RuNiSi (P3m1)

The starting structure is that of Ni2Si (P6_3/mmc), with 1/2 of the Ni replaced by Ru in one ordered arrangement.

How was it computed?
Our DFT code relaxed the cell in r2SCAN, with our DFT code's soft PAW datasets, plane waves to 500 eV, Gaussian smearing of 0.1 eV. That geometry also served for the hybrid HISS (our DFT code). A copy was also relaxed with PBEsol (our DFT code) and the machine-learned potential MACE-MPA-0.

Computing times, on virtual CPUs of a shared AMD EPYC server
Method | k-points | One run
r2SCAN (our DFT code) | 12×12×8 | 70 s on 1 CPU
r2SCAN (GPAW) | 12×12×8 | not given
PBEsol (our DFT code) | 12×12×8 | 50 s on 1 CPU
r2SCAN+rVV10 (our DFT code) | 12×12×8 | 45 s on 1 CPU
HISS (our DFT code) | 11×11×8 | 91 s on 8 CPUs
HSE06 (our DFT code) | 11×11×8 | 69 s on 8 CPUs
MACE-MPA-0 | n/a | under 1 s on 1 CPU
One run is the wall time to compute the 6-atom cell from scratch, at fixed geometry with those k-points, plus any analysis of its bands, orbitals and charges, which differs between methods.

The properties listed below are for a state with no moment on Ni. HISS tends to make a metal's bands too wide and its moments too large, so a GGA is often nearer to measurement. HISS is a doubly range-separated hybrid on PBE, with exact exchange only at middle range. The density of states is a broadened average over interpolated bands, and can be 20% or more from the value at the Fermi level itself.

Where are the atoms?
Trigonal, P3m1 (No. 156), with a = 4.013 Å, c = 5.074 Å
Si 1a (0, 0, 0.707), 1b (1/3, 2/3, 0.300)
Ni 1b (1/3, 2/3, 0.804), 1c (2/3, 1/3, 0.993)
Ru 1a (0, 0, 0.189), 1c (2/3, 1/3, 0.507)

What is known of its stability?
At 0 K, PBEsol finds no imaginary vibration at the zone centre.

What does the calculation predict?
Formation energy (eV/atom): r2SCAN gives −0.430, PBEsol gives −0.482, MACE-MPA-0 gives −0.429
Bulk modulus (GPa): PBEsol gives 258, MACE-MPA-0 gives 238
Density of states within 0.4 eV of E_F (states/eV per atom): r2SCAN gives 0.57, PBEsol gives 0.60, HISS gives 0.36
Shear modulus (GPa): PBEsol gives 67, MACE-MPA-0 gives 39